Relaxed structures: MgO

In MgO, a fraction x of the Mg atoms was replaced by Zn. Every composition used one cell of 8 atoms with 4 of these sites, and the atoms and the lattice relaxed.

MgO (Fm-3m), relaxed in PBEsol (CP2K):
{"group": "Fm-3m", "cell": {"a": 4.252}, "sites": [["Mg", "4a", 0, 0, 0], ["O", "4b", 0, 0, 0.5]]}

MgZnO2 (P4/mmm), relaxed in PBEsol (CP2K):
{"group": "P4/mmm", "cell": {"a": 3.024, "c": 4.273}, "sites": [["Mg", "1d", 0.5, 0.5, 0.5], ["O", "1b", 0, 0, 0.5], ["O", "1c", 0.5, 0.5, 0], ["Zn", "1a", 0, 0, 0]]}

ZnO (Fm-3m), relaxed in PBEsol (CP2K):
{"group": "Fm-3m", "cell": {"a": 4.285}, "sites": [["O", "4b", 0, 0, 0.5], ["Zn", "4a", 0, 0, 0]]}
